Relaxed structures: Li8SnGeO8

In Li8SnGeO8, every Ge atom was replaced by Si, Ti, Zr or Pb. Each began in the structure of Li8SnGeO8, and the atoms and the lattice relaxed within its symmetry.

Li8SnGeO8 (Amm2), relaxed in HSE06 (VASP):
{"group": "Amm2", "cell": {"a": 6.193, "b": 7.952, "c": 7.314}, "sites": [["Ge", "2b", 0.5, 0, 0.6571], ["Li", "4d", 0, 0.1448, 0.7357], ["Li", "4e", 0.5, 0.1455, 0.2692], ["Li", "8f", 0.2587, 0.1593, 0.9989], ["O", "4c", 0.2605, 0, 0.7901], ["O", "4c", 0.2634, 0, 0.1979], ["O", "4d", 0, 0.2145, 0.475], ["O", "4e", 0.5, 0.1904, 0.5335], ["Sn", "2a", 0, 0, 0.3446]]}

Li8SnGeO8 (Amm2), relaxed in LDA+U (SIESTA):
{"group": "Amm2", "cell": {"a": 6.159, "b": 7.927, "c": 7.238}, "sites": [["Ge", "2b", 0.5, 0, 0.6552], ["Li", "4d", 0, 0.1474, 0.7349], ["Li", "4e", 0.5, 0.1488, 0.2696], ["Li", "8f", 0.2588, 0.1585, 0.9985], ["O", "4c", 0.256, 0, 0.7906], ["O", "4c", 0.2678, 0, 0.1975], ["O", "4d", 0, 0.219, 0.477], ["O", "4e", 0.5, 0.1951, 0.5324], ["Sn", "2a", 0, 0, 0.3469]]}

Li8SnSiO8 (Amm2), relaxed in PBEsol (VASP):
{"group": "Amm2", "cell": {"a": 6.115, "b": 7.855, "c": 7.31}, "sites": [["Li", "4d", 0, 0.1458, 0.7344], ["Li", "4e", 0.5, 0.1482, 0.2741], ["Li", "8f", 0.2649, 0.1601, 0.9977], ["O", "4c", 0.2668, 0, 0.1951], ["O", "4c", 0.2734, 0, 0.7861], ["O", "4d", 0, 0.2188, 0.4743], ["O", "4e", 0.5, 0.1793, 0.5393], ["Si", "2b", 0.5, 0, 0.6586], ["Sn", "2a", 0, 0, 0.3442]]}

Li8SnSiO8 (Amm2), relaxed in r2SCAN (VASP):
{"group": "Amm2", "cell": {"a": 6.104, "b": 7.825, "c": 7.285}, "sites": [["Li", "4d", 0, 0.1451, 0.7352], ["Li", "4e", 0.5, 0.1487, 0.2718], ["Li", "8f", 0.2648, 0.1597, 0.998], ["O", "4c", 0.2667, 0, 0.1953], ["O", "4c", 0.2742, 0, 0.7858], ["O", "4d", 0, 0.2189, 0.4755], ["O", "4e", 0.5, 0.1789, 0.539], ["Si", "2b", 0.5, 0, 0.6584], ["Sn", "2a", 0, 0, 0.3445]]}

Li8SnSiO8 (Amm2), relaxed in LDA+U (SIESTA):
{"group": "Amm2", "cell": {"a": 6.056, "b": 7.789, "c": 7.239}, "sites": [["Li", "4d", 0, 0.1472, 0.7344], ["Li", "4e", 0.5, 0.1508, 0.2737], ["Li", "8f", 0.2656, 0.1595, 0.9974], ["O", "4c", 0.2699, 0, 0.1944], ["O", "4c", 0.2722, 0, 0.7861], ["O", "4d", 0, 0.2216, 0.4765], ["O", "4e", 0.5, 0.1806, 0.5385], ["Si", "2b", 0.5, 0, 0.6575], ["Sn", "2a", 0, 0, 0.3456]]}

Li8TiSnO8 (Amm2), relaxed in PBEsol (VASP):
{"group": "Amm2", "cell": {"a": 6.229, "b": 8.023, "c": 7.347}, "sites": [["Li", "4d", 0, 0.1454, 0.7374], ["Li", "4e", 0.5, 0.146, 0.2682], ["Li", "8f", 0.2569, 0.1579, 0.9989], ["O", "4c", 0.2535, 0, 0.7922], ["O", "4c", 0.2641, 0, 0.1985], ["O", "4d", 0, 0.2147, 0.476], ["O", "4e", 0.5, 0.1957, 0.5287], ["Sn", "2a", 0, 0, 0.3462], ["Ti", "2b", 0.5, 0, 0.6562]]}

Li8TiSnO8 (Amm2), relaxed in r2SCAN (VASP):
{"group": "Amm2", "cell": {"a": 6.224, "b": 8.003, "c": 7.324}, "sites": [["Li", "4d", 0, 0.1452, 0.7361], ["Li", "4e", 0.5, 0.1457, 0.2682], ["Li", "8f", 0.2559, 0.1567, 0.9995], ["O", "4c", 0.2525, 0, 0.792], ["O", "4c", 0.2642, 0, 0.1994], ["O", "4d", 0, 0.2149, 0.4763], ["O", "4e", 0.5, 0.1968, 0.528], ["Sn", "2a", 0, 0, 0.3464], ["Ti", "2b", 0.5, 0, 0.6558]]}

Li8TiSnO8 (Amm2), relaxed in LDA+U (SIESTA):
{"group": "Amm2", "cell": {"a": 6.194, "b": 7.987, "c": 7.257}, "sites": [["Li", "4d", 0, 0.1464, 0.7376], ["Li", "4e", 0.5, 0.1476, 0.2679], ["Li", "8f", 0.257, 0.1574, 0.9987], ["O", "4c", 0.2511, 0, 0.7922], ["O", "4c", 0.2671, 0, 0.1986], ["O", "4d", 0, 0.2171, 0.4779], ["O", "4e", 0.5, 0.1987, 0.5276], ["Sn", "2a", 0, 0, 0.3473], ["Ti", "2b", 0.5, 0, 0.6546]]}

Li8ZrSnO8 (Amm2), relaxed in PBEsol (VASP):
{"group": "Amm2", "cell": {"a": 6.366, "b": 8.171, "c": 7.295}, "sites": [["Li", "4d", 0, 0.1443, 0.7415], ["Li", "4e", 0.5, 0.145, 0.2599], ["Li", "8f", 0.2508, 0.1563, 0.9999], ["O", "4c", 0.2395, 0, 0.7961], ["O", "4c", 0.2626, 0, 0.2051], ["O", "4d", 0, 0.2123, 0.479], ["O", "4e", 0.5, 0.2119, 0.5186], ["Sn", "2a", 0, 0, 0.3493], ["Zr", "2b", 0.5, 0, 0.6508]]}

Li8ZrSnO8 (Amm2), relaxed in r2SCAN (VASP):
{"group": "Amm2", "cell": {"a": 6.373, "b": 8.149, "c": 7.249}, "sites": [["Li", "4d", 0, 0.1438, 0.7441], ["Li", "4e", 0.5, 0.1444, 0.2573], ["Li", "8f", 0.2519, 0.1561, 0.9998], ["O", "4c", 0.2389, 0, 0.796], ["O", "4c", 0.2629, 0, 0.206], ["O", "4d", 0, 0.2126, 0.4802], ["O", "4e", 0.5, 0.2132, 0.517], ["Sn", "2a", 0, 0, 0.3495], ["Zr", "2b", 0.5, 0, 0.6501]]}

Li8ZrSnO8 (Amm2), relaxed in LDA+U (SIESTA):
{"group": "Amm2", "cell": {"a": 6.326, "b": 8.118, "c": 7.191}, "sites": [["Li", "4d", 0, 0.1457, 0.742], ["Li", "4e", 0.5, 0.1467, 0.2597], ["Li", "8f", 0.2512, 0.1561, 0.9996], ["O", "4c", 0.2382, 0, 0.7952], ["O", "4c", 0.2658, 0, 0.2054], ["O", "4d", 0, 0.2153, 0.4811], ["O", "4e", 0.5, 0.2139, 0.5175], ["Sn", "2a", 0, 0, 0.3508], ["Zr", "2b", 0.5, 0, 0.6491]]}

Li8SnPbO8 (Amm2), relaxed in PBEsol (VASP):
{"group": "Amm2", "cell": {"a": 6.451, "b": 8.249, "c": 7.241}, "sites": [["Li", "4d", 0, 0.147, 0.7385], ["Li", "4e", 0.5, 0.1455, 0.2585], ["Li", "8f", 0.2458, 0.1554, 0.001], ["O", "4c", 0.2265, 0, 0.7979], ["O", "4c", 0.2611, 0, 0.2088], ["O", "4d", 0, 0.2129, 0.4781], ["O", "4e", 0.5, 0.2252, 0.5167], ["Pb", "2b", 0.5, 0, 0.6467], ["Sn", "2a", 0, 0, 0.3523]]}

Li8SnPbO8 (Amm2), relaxed in r2SCAN (VASP):
{"group": "Amm2", "cell": {"a": 6.438, "b": 8.221, "c": 7.21}, "sites": [["Li", "4d", 0, 0.1469, 0.7413], ["Li", "4e", 0.5, 0.1454, 0.2559], ["Li", "8f", 0.2454, 0.1532, 0.0008], ["O", "4c", 0.2264, 0, 0.7971], ["O", "4c", 0.261, 0, 0.2098], ["O", "4d", 0, 0.2133, 0.4801], ["O", "4e", 0.5, 0.2262, 0.5147], ["Pb", "2b", 0.5, 0, 0.6449], ["Sn", "2a", 0, 0, 0.354]]}

Li8SnPbO8 (Amm2), relaxed in LDA+U (SIESTA):
{"group": "Amm2", "cell": {"a": 6.423, "b": 8.21, "c": 7.137}, "sites": [["Li", "4d", 0, 0.1491, 0.7385], ["Li", "4e", 0.5, 0.1468, 0.2585], ["Li", "8f", 0.2456, 0.1553, 0.0012], ["O", "4c", 0.2226, 0, 0.7975], ["O", "4c", 0.2639, 0, 0.2096], ["O", "4d", 0, 0.2159, 0.4797], ["O", "4e", 0.5, 0.2286, 0.514], ["Pb", "2b", 0.5, 0, 0.6453], ["Sn", "2a", 0, 0, 0.3545]]}

Li8SnPbO8 (Amm2), held on the lattice of Li8SnGeO8, relaxed in HSE06 (VASP):
{"group": "Amm2", "cell": {"a": 6.193, "b": 7.951, "c": 7.313}, "sites": [["Li", "4d", 0, 0.1477, 0.7406], ["Li", "4e", 0.5, 0.1463, 0.2561], ["Li", "8f", 0.2458, 0.1518, 0.0011], ["O", "4c", 0.2278, 0, 0.8], ["O", "4c", 0.2613, 0, 0.2065], ["O", "4d", 0, 0.2124, 0.4856], ["O", "4e", 0.5, 0.2242, 0.5095], ["Pb", "2b", 0.5, 0, 0.6443], ["Sn", "2a", 0, 0, 0.3541]]}

Li8SnPbO8 (Amm2), held on the lattice of Li8SnGeO8, relaxed in PBEsol (VASP):
{"group": "Amm2", "cell": {"a": 6.199, "b": 7.971, "c": 7.32}, "sites": [["Li", "4d", 0, 0.1499, 0.7397], ["Li", "4e", 0.5, 0.1482, 0.2571], ["Li", "8f", 0.2455, 0.1512, 0.0013], ["O", "4c", 0.226, 0, 0.7999], ["O", "4c", 0.2625, 0, 0.207], ["O", "4d", 0, 0.2146, 0.4856], ["O", "4e", 0.5, 0.2271, 0.509], ["Pb", "2b", 0.5, 0, 0.642], ["Sn", "2a", 0, 0, 0.3562]]}

Li8SnPbO8 (Amm2), held on the lattice of Li8SnGeO8, relaxed in r2SCAN (VASP):
{"group": "Amm2", "cell": {"a": 6.194, "b": 7.944, "c": 7.29}, "sites": [["Li", "4d", 0, 0.1492, 0.7414], ["Li", "4e", 0.5, 0.1472, 0.2562], ["Li", "8f", 0.2455, 0.1496, 0.0012], ["O", "4c", 0.226, 0, 0.7991], ["O", "4c", 0.2626, 0, 0.2077], ["O", "4d", 0, 0.2148, 0.4867], ["O", "4e", 0.5, 0.2278, 0.5075], ["Pb", "2b", 0.5, 0, 0.6414], ["Sn", "2a", 0, 0, 0.3564]]}

Li8SnPbO8 (Amm2), held on the lattice of Li8SnGeO8, relaxed in LDA+U (SIESTA):
{"group": "Amm2", "cell": {"a": 6.158, "b": 7.927, "c": 7.239}, "sites": [["Li", "4d", 0, 0.1521, 0.7397], ["Li", "4e", 0.5, 0.1498, 0.2571], ["Li", "8f", 0.2453, 0.1506, 0.0014], ["O", "4c", 0.2222, 0, 0.8003], ["O", "4c", 0.2653, 0, 0.207], ["O", "4d", 0, 0.2173, 0.4873], ["O", "4e", 0.5, 0.2302, 0.5063], ["Pb", "2b", 0.5, 0, 0.6409], ["Sn", "2a", 0, 0, 0.3578]]}
